Relaxed structures: WO3

Biaxial strain was applied to WO3 in the (001) plane. Positive strain is tensile. The atoms and the rest of the lattice relaxed, so that the only stress is the imposed one.

WO3 (P21/c), -2% biaxial strain in the (001) plane, relaxed in PBEsol (VASP):
{"group": "P2_1/c", "cell": {"a": 7.463, "b": 7.348, "c": 7.763, "beta": 91.19}, "sites": [["O", "4e", 0.0075, 0.719, 0.4927], ["O", "4e", 0.045, 0.5006, 0.7806], ["O", "4e", 0.2423, 0.2028, 0.7481], ["O", "4e", 0.2574, 0.7058, 0.2476], ["O", "4e", 0.4546, 0.5021, 0.7224], ["O", "4e", 0.491, 0.2216, 0.4926], ["W", "4e", 0.0166, 0.7439, 0.2189], ["W", "4e", 0.4806, 0.2496, 0.2194]]}
